Relaxed structures from a DFT study of interstitial Cu in MgO (Fm-3m)

They can include metastable forms, forms that only their symmetry keeps from distorting, and reference structures, such as a clean host or a free molecule. Many lattices were held, and may come from another functional.

A supercell with the defect (1 Cu, 32 Mg and 32 O atoms, charge +1), relaxed in r2SCAN:
65
Lattice="0 8.3859 0 -8.3859 0 0 0 0 8.3859" pbc="T T T"
O -4.153 2.109 0.011
Mg -2.107 2.107 0.008
O -6.273 4.229 0.011
Mg -4.154 4.228 0
Mg -0.009 4.204 0.008
Mg -6.276 6.275 0.008
Mg -2.13 6.252 0
O -0.012 6.251 0.011
Mg -4.177 8.373 0.008
O -2.131 8.37 0.011
O -0.071 2.168 0.07
O -6.213 8.311 0.071
Mg -6.083 2.299 0.202
Mg -0.202 8.18 0.201
O -4.185 0.001 2.099
O -6.272 2.11 2.131
Mg -4.154 2.099 2.129
O -2.1 2.093 2.099
Mg -0.009 2.107 2.106
O -8.382 4.197 2.099
Mg -6.284 4.228 2.129
O -4.19 4.192 2.093
Mg -2.096 4.194 2.095
O -6.289 6.282 2.099
Mg -4.188 6.286 2.095
O -2.094 6.288 2.093
Mg -0.001 6.252 2.129
Mg -6.275 8.373 2.106
Mg -2.13 8.381 2.129
O -0.012 8.37 2.13
O -2.1 0.001 4.184
Mg -6.275 2.107 4.177
O -4.184 2.093 4.184
Mg -2.13 2.099 4.153
O -0.012 2.11 4.152
O -6.289 4.197 4.184
Mg -4.188 4.194 4.187
O -2.094 4.192 4.189
Mg -0.001 4.228 4.153
O -8.382 6.282 4.183
Mg -6.284 6.251 4.153
O -4.191 6.288 4.189
Mg -2.096 6.286 4.187
O -6.272 8.37 4.152
Mg -4.154 8.381 4.153
Mg -0.009 8.373 4.176
Mg -0.203 2.301 6.081
Mg -6.081 8.178 6.08
O -6.212 2.17 6.212
O -0.073 8.309 6.212
Mg -4.177 2.107 6.275
O -2.131 2.11 6.272
Mg -6.275 4.205 6.275
O -4.185 4.197 6.288
Mg -2.13 4.228 6.283
O -0.012 4.229 6.271
O -6.272 6.25 6.271
Mg -4.154 6.251 6.283
O -2.1 6.282 6.288
Mg -0.009 6.275 6.274
O -4.153 8.37 6.271
Mg -2.107 8.373 6.274
Cu -7.335 1.046 7.331
O -2.1 4.197 8.38
O -4.185 6.282 8.38

A supercell with the defect (1 Cu, 108 Mg and 108 O atoms, charge +1), relaxed in r2SCAN:
217
Lattice="0 12.5789 0 -12.5789 0 0 0 0 12.5789" pbc="T T T"
O -8.338 2.114 0.017
Mg -6.271 2.102 0.005
O -4.195 2.098 0.001
Mg -2.127 2.11 0.013
O -10.464 4.239 0.017
Mg -8.331 4.246 0
O -6.277 4.202 0.002
Mg -4.198 4.203 0.005
Mg -0.013 4.224 0.013
Mg -10.475 6.306 0.005
O -8.376 6.301 0.002
Mg -6.278 6.3 0.002
O -4.195 6.292 0
Mg -2.106 6.295 0.005
O -0.001 6.292 0.001
O -10.48 8.382 0.001
Mg -8.375 8.379 0.005
O -6.286 8.383 0
Mg -4.203 8.375 0.002
O -2.105 8.374 0.002
Mg -0.005 8.368 0.005
Mg -10.468 10.45 0.012
Mg -2.149 10.428 0
O -0.017 10.435 0.017
Mg -6.282 10.472 0.005
O -4.204 10.473 0.002
Mg -8.354 12.565 0.012
O -6.285 12.577 0
Mg -4.209 12.572 0.005
O -2.142 12.56 0.017
O -0.077 2.173 0.077
O -10.405 12.501 0.077
Mg -10.269 2.308 0.212
Mg -0.211 12.366 0.211
O -8.372 0.003 2.109
O -10.463 2.114 2.143
Mg -8.331 2.098 2.149
O -6.277 2.1 2.105
Mg -4.199 2.102 2.106
O -2.109 2.093 2.109
Mg -0.013 2.11 2.128
O -12.575 4.206 2.109
Mg -10.48 4.246 2.149
O -8.382 4.196 2.099
Mg -6.279 4.202 2.105
O -4.192 4.196 2.099
Mg -2.103 4.2 2.103
O -10.478 6.301 2.105
Mg -8.376 6.299 2.105
O -6.287 6.291 2.098
Mg -4.194 6.291 2.101
O -2.099 6.289 2.099
Mg -0.005 6.296 2.106
Mg -10.476 8.379 2.106
O -8.382 8.385 2.098
Mg -6.287 8.384 2.101
O -4.194 8.384 2.098
Mg -2.105 8.376 2.105
O -0.003 8.374 2.105
Mg -0.001 10.428 2.149
O -10.485 10.468 2.109
Mg -8.378 10.475 2.102
O -6.288 10.479 2.098
Mg -4.202 10.473 2.105
O -2.099 10.478 2.099
Mg -10.469 12.565 2.128
Mg -6.282 12.573 2.106
O -4.204 12.575 2.105
Mg -2.149 12.577 2.149
O -0.017 12.56 2.142
Mg -10.475 2.103 4.21
O -8.376 2.1 4.204
Mg -6.278 2.1 4.202
O -4.195 2.097 4.195
Mg -2.106 2.102 4.198
O -0.001 2.098 4.195
O -10.478 4.202 4.204
Mg -8.376 4.202 4.202
O -6.287 4.196 4.194
Mg -4.194 4.198 4.194
O -2.099 4.196 4.192
Mg -0.005 4.203 4.199
Mg -10.478 6.3 4.203
O -8.382 6.291 4.194
Mg -6.286 6.292 4.195
O -4.193 6.29 4.193
Mg -2.101 6.291 4.194
O 0 6.292 4.195
O -10.48 8.383 4.195
Mg -8.38 8.384 4.194
O -6.288 8.385 4.193
Mg -4.195 8.383 4.195
O -2.099 8.384 4.194
Mg -0.002 8.375 4.202
Mg -10.476 10.471 4.198
O -8.382 10.479 4.192
Mg -6.287 10.477 4.193
O -4.194 10.479 4.194
Mg -2.105 10.473 4.201
O -0.003 10.472 4.204
O -10.48 12.577 4.195
Mg -8.375 12.573 4.198
O -6.286 12.577 4.195
Mg -4.203 12.575 4.202
O -2.105 12.575 4.204
Mg -0.006 12.572 4.209
O -10.48 2.098 6.285
Mg -8.374 2.102 6.282
O -6.286 2.097 6.286
Mg -4.203 2.099 6.278
O -2.105 2.099 6.276
Mg -0.005 2.102 6.271
Mg -10.475 4.203 6.282
O -8.382 4.196 6.288
Mg -6.287 4.198 6.287
O -4.194 4.195 6.287
Mg -2.105 4.202 6.279
O -0.003 4.202 6.277
O -10.48 6.292 6.286
Mg -8.38 6.291 6.287
O -6.288 6.29 6.288
Mg -4.195 6.292 6.285
O -2.099 6.291 6.287
Mg -0.002 6.299 6.278
Mg -10.479 8.375 6.278
O -8.382 8.384 6.287
Mg -6.286 8.383 6.285
O -4.193 8.385 6.287
Mg -2.101 8.384 6.286
O -0.001 8.383 6.285
O -10.478 10.472 6.276
Mg -8.376 10.473 6.279
O -6.287 10.479 6.286
Mg -4.194 10.476 6.286
O -2.099 10.479 6.288
Mg -0.005 10.471 6.282
Mg -10.476 12.572 6.271
O -8.376 12.575 6.277
Mg -6.278 12.575 6.278
O -4.195 12.577 6.285
Mg -2.106 12.572 6.282
O -0.001 12.577 6.285
Mg -2.15 2.097 8.33
O -0.018 2.114 8.337
Mg -0.001 4.246 8.33
Mg -10.48 10.428 8.331
O -10.464 12.56 8.338
Mg -8.331 12.577 8.331
O -2.11 0.003 8.371
Mg -10.468 2.11 8.353
O -8.371 2.093 8.371
Mg -6.282 2.102 8.374
O -4.204 2.099 8.375
O -10.485 4.206 8.371
Mg -8.378 4.2 8.378
O -6.288 4.195 8.382
Mg -4.202 4.202 8.376
O -2.099 4.196 8.381
Mg -10.476 6.295 8.374
O -8.382 6.289 8.382
Mg -6.287 6.291 8.38
O -4.194 6.291 8.382
Mg -2.105 6.298 8.375
O -0.003 6.301 8.375
O -10.478 8.373 8.375
Mg -8.376 8.376 8.375
O -6.287 8.384 8.382
Mg -4.194 8.384 8.379
O -2.099 8.385 8.382
Mg -0.005 8.379 8.374
O -12.575 10.468 8.371
O -8.382 10.478 8.381
Mg -6.279 10.473 8.375
O -4.193 10.479 8.382
Mg -2.103 10.475 8.378
O -6.277 12.575 8.375
Mg -4.199 12.572 8.374
Mg -0.013 12.565 8.353
Mg -0.214 2.31 10.267
Mg -10.268 12.364 10.268
O -10.403 2.175 10.403
O -0.078 12.5 10.404
Mg -8.353 2.11 10.468
O -6.285 2.098 10.48
Mg -4.21 2.102 10.475
O -2.143 2.114 10.463
Mg -10.468 4.225 10.468
O -8.371 4.206 10.485
Mg -6.282 4.203 10.476
O -4.204 4.202 10.478
Mg -2.15 4.247 10.48
O -0.017 4.24 10.463
O -10.48 6.292 10.48
Mg -8.374 6.295 10.476
O -6.286 6.292 10.48
Mg -4.203 6.299 10.478
O -2.105 6.301 10.478
Mg -0.005 6.306 10.475
Mg -10.476 8.368 10.475
O -8.376 8.374 10.478
Mg -6.278 8.375 10.478
O -4.195 8.383 10.48
Mg -2.106 8.379 10.475
O -0.001 8.382 10.48
O -10.464 10.434 10.463
Mg -8.331 10.428 10.48
Mg -0.013 10.45 10.468
O -6.277 10.472 10.478
Mg -4.199 10.471 10.475
O -2.109 10.468 10.484
O -8.338 12.56 10.463
Mg -6.271 12.572 10.475
O -4.195 12.577 10.48
Mg -2.128 12.565 10.468
Cu -11.53 1.049 11.527
O -2.109 4.206 12.575
O -8.372 10.468 12.574

A supercell with the defect (1 Cu, 32 Mg and 32 O atoms, charge +1), relaxed in HSE06 with r2SCAN's correction to the forces for the k-mesh:
65
Lattice="0 8.3936 0 -8.3936 0 0 0 0 8.3936" pbc="T T T"
O -4.157 2.111 0.011
Mg -2.108 2.108 0.008
O -6.279 4.233 0.011
Mg -4.157 4.233 0
Mg -0.009 4.207 0.008
Mg -6.282 6.282 0.008
Mg -2.133 6.257 0
O -0.012 6.257 0.011
Mg -4.183 8.381 0.008
O -2.133 8.378 0.011
O -0.07 2.169 0.069
O -6.22 8.319 0.07
Mg -6.086 2.304 0.205
Mg -0.203 8.187 0.201
O -4.189 0.001 2.101
O -6.279 2.111 2.133
Mg -4.156 2.1 2.132
O -2.102 2.095 2.101
Mg -0.009 2.108 2.107
O -8.389 4.201 2.1
Mg -6.289 4.233 2.132
O -4.194 4.195 2.095
Mg -2.098 4.198 2.097
O -6.295 6.288 2.101
Mg -4.192 6.291 2.097
O -2.096 6.294 2.095
Mg -0.001 6.257 2.132
Mg -6.282 8.381 2.107
Mg -2.133 8.389 2.132
O -0.012 8.378 2.132
O -2.101 0.001 4.188
Mg -6.281 2.108 4.182
O -4.188 2.095 4.187
Mg -2.133 2.1 4.156
O -0.012 2.111 4.156
O -6.295 4.201 4.187
Mg -4.192 4.198 4.191
O -2.096 4.195 4.193
Mg -0.001 4.233 4.156
O -8.389 6.288 4.188
Mg -6.289 6.256 4.155
O -4.195 6.294 4.193
Mg -2.098 6.291 4.191
O -6.279 8.378 4.156
Mg -4.156 8.389 4.155
Mg -0.009 8.381 4.182
Mg -0.205 2.304 6.085
Mg -6.085 8.184 6.084
O -6.219 2.171 6.217
O -0.071 8.319 6.22
Mg -4.183 2.108 6.28
O -2.134 2.111 6.277
Mg -6.281 4.207 6.28
O -4.188 4.201 6.294
Mg -2.133 4.233 6.288
O -0.012 4.233 6.277
O -6.278 6.256 6.277
Mg -4.156 6.256 6.288
O -2.102 6.288 6.294
Mg -0.009 6.282 6.28
O -4.157 8.378 6.277
Mg -2.108 8.381 6.28
Cu -7.338 1.049 7.338
O -2.102 4.201 8.388
O -4.189 6.288 8.388

A supercell with the defect (1 Cu, 32 Mg and 32 O atoms, charge +1), relaxed in PBEsol with r2SCAN's correction to the forces for the k-mesh:
65
Lattice="0 8.4158 0 -8.4158 0 0 0 0 8.4158" pbc="T T T"
O -4.165 2.117 0.011
Mg -2.112 2.112 0.006
O -6.295 4.247 0.011
Mg -4.168 4.244 0
Mg -0.007 4.217 0.006
Mg -6.3 6.3 0.006
Mg -2.139 6.273 0
O -0.012 6.27 0.011
Mg -4.195 8.405 0.006
O -2.142 8.4 0.011
O -0.068 2.172 0.067
O -6.239 8.343 0.069
Mg -6.102 2.311 0.206
Mg -0.205 8.207 0.204
O -4.201 0.001 2.105
O -6.295 2.117 2.141
Mg -4.168 2.106 2.138
O -2.106 2.1 2.105
Mg -0.007 2.112 2.111
O -8.411 4.211 2.105
Mg -6.306 4.244 2.138
O -4.206 4.206 2.1
Mg -2.103 4.208 2.102
O -6.312 6.306 2.105
Mg -4.204 6.309 2.102
O -2.101 6.311 2.1
Mg -0.001 6.273 2.138
Mg -6.3 8.405 2.112
Mg -2.139 8.411 2.138
O -0.012 8.4 2.14
O -2.106 0.001 4.2
Mg -6.3 2.112 4.194
O -4.201 2.1 4.2
Mg -2.139 2.106 4.167
O -0.012 2.117 4.164
O -6.312 4.211 4.2
Mg -4.204 4.208 4.203
O -2.101 4.206 4.205
Mg -0.001 4.244 4.166
O -8.411 6.306 4.2
Mg -6.306 6.272 4.166
O -4.206 6.311 4.205
Mg -2.103 6.309 4.203
O -6.295 8.4 4.164
Mg -4.167 8.411 4.166
Mg -0.007 8.405 4.194
Mg -0.207 2.312 6.1
Mg -6.099 8.204 6.098
O -6.237 2.175 6.236
O -0.07 8.343 6.238
Mg -4.195 2.112 6.299
O -2.142 2.117 6.294
Mg -6.299 4.217 6.299
O -4.201 4.211 6.311
Mg -2.139 4.244 6.305
O -0.012 4.247 6.294
O -6.295 6.27 6.294
Mg -4.167 6.272 6.305
O -2.106 6.306 6.311
Mg -0.007 6.3 6.299
O -4.165 8.4 6.294
Mg -2.113 8.405 6.299
Cu -7.358 1.05 7.356
O -2.106 4.211 8.41
O -4.201 6.306 8.41
